Computed properties of TaVNi4 (Pmmn)

TaVNi4 was derived from VNi2 (Immm) by making a 2 + 2 superlattice of V and Mo (100) planes, then replacing Mo by Ta.

The geometry is from r2SCAN (our DFT code, 500 eV cutoff) under symmetry constraints. Single-point runs followed with the hybrid HSE06 (our DFT code). Values from PBEsol (VASP) and the machine-learned potential PET-OMat-S follow a separate relaxation.

Computing times, on virtual CPUs of a shared AMD EPYC server
Method | k-points | One run
r2SCAN (our DFT code) | 8×6×4 | 1.9 min on 1 CPU
r2SCAN (VASP) | 8×6×4 | not given
PBEsol (VASP) | 8×6×4 | not given
r2SCAN (our DFT code, second run) | 8×6×4 | 72 s on 1 CPU
mTASK (VASP) | 8×6×4 | not given
HISS (our DFT code) | 8×6×4 | 2.1 min on 8 CPUs
HSE06 (our DFT code) | 8×6×4 | 2.2 min on 8 CPUs
PET-OMat-S | n/a | under 1 s on 1 CPU
PBEsol+DMFT (w2dynamics) | 12×6×4 | not given
One run is the wall time to compute the 12-atom cell from scratch, at fixed geometry with those k-points, plus any analysis of its bands, orbitals and charges, which differs between methods. DMFT's k-points and times are for primitive cells, which can have fewer atoms, and one run covers its bands and all the iterations of its loop.

The cell's proportions changed by 37% as it relaxed. The properties listed below are for a state with no moment on Ni. HSE06 tends to make a metal's bands too wide and its moments too large, so a GGA is often nearer to measurement. The density of states is a broadened average over interpolated bands, and can be 20% or more from the value at the Fermi level itself.

Orthorhombic, Pmmn (No. 59, origin choice 1), with a = 3.110 Å, b = 7.720 Å, c = 6.052 Å
Ta 2a (0, 0, 0.625)
V 2a (0, 0, 0.123)
Ni 4e (0, 0.334, 0.640), 4e (0, 0.336, 0.111)

Method | Formation energy (eV/atom) | Volume per atom (Å³) | Bulk modulus (GPa) | Density of states within 0.4 eV of E_F (states/eV per atom)
r2SCAN | −0.249 | 12.11 | n/a | 0.56
HSE06 | n/a | n/a | n/a | 0.34
PBEsol | −0.277 | 11.99 | n/a | 0.67
PET-OMat-S | −0.261 | 12.40 | 203 | n/a

It has no band gap in r2SCAN, and the states at the Fermi level are mainly Ni d and V d. It has none in HISS or HSE06 either. Dynamical mean-field theory (PBEsol+DMFT in w2dynamics; U = 8.5 eV and J = 0.93 eV on Ni d; U = 4.9 eV and J = 0.64 eV on V d) describes the paramagnet at 600 K. Such results depend on U and J. The paramagnet is a Fermi liquid. It has a mass enhancement of 1.3 and no large unscreened d moment.

At 0 K, PET-OMat-S finds no imaginary vibration in a supercell of 24 atoms.